Computed properties of Sc5In3C4S4 (Cm)

This crystal was modelled from Y2CS (R-3m) by replacing Y by Sc, then replacing 37.5% of the Sc by In in an ordered pattern.

How was it computed?
We optimised the atoms and lattice with plane-wave r2SCAN in VASP, keeping the symmetry. For comparison we relaxed it with PBEsol (VASP) and the machine-learned potential PET-OMat-S.

Computing times, on virtual CPUs of a shared AMD EPYC server
Method | k-points | One run
r2SCAN (VASP) | 6×6×6 | not given
r2SCAN (GPAW) | 6×6×6 | 36 min on 8 CPUs
PBEsol (VASP) | 6×6×6 | not given
PET-OMat-S | n/a | under 1 s on 1 CPU
One run is the wall time to compute the 16-atom cell from scratch, at fixed geometry with those k-points, plus any analysis of its bands, orbitals and charges, which differs between methods.

The formation energy's elemental references include diamond-cubic C and the S8 molecule.

Where are the atoms?
The crystal is monoclinic (Cm). Its primitive cell in extended XYZ format, in Å:
16
Lattice="-3.4974 6.0553 0.0361 -6.9927 0.0012 0.0361 -0.0317 4.0543 6.0259" pbc="T T T"
C -10.469 6.05 0.093
C -3.581 0.049 0.047
C -8.765 7.078 6.037
C -5.229 3.013 0.057
S -6.995 2.02 2.977
S -6.992 8.054 3.062
S -8.724 5.055 3.062
S -5.245 5.046 3.026
Sc -3.557 6.103 4.795
Sc -8.814 9.111 4.831
Sc -6.992 4.032 1.264
Sc -5.25 1.013 1.252
Sc -1.743 1.011 1.228
In -7.007 6.063 4.925
In -5.34 9.137 4.968
In -3.429 3.998 1.207

What does the calculation predict?
Property | Method and value
Formation energy (eV/atom) | r2SCAN gives −0.884, PBEsol gives −0.710, PET-OMat-S gives −0.670
Volume per atom (Å³) | r2SCAN gives 15.91, PBEsol gives 15.49, PET-OMat-S gives 16.03
Bulk modulus (GPa) | PET-OMat-S gives 115

It has no band gap in r2SCAN.

What is known of its stability?
At 0 K, PET-OMat-S finds no imaginary vibration at the zone centre. Its r2SCAN energy of mixing from Sc2CS and In2CS in the R-3m structure is +12 meV/atom.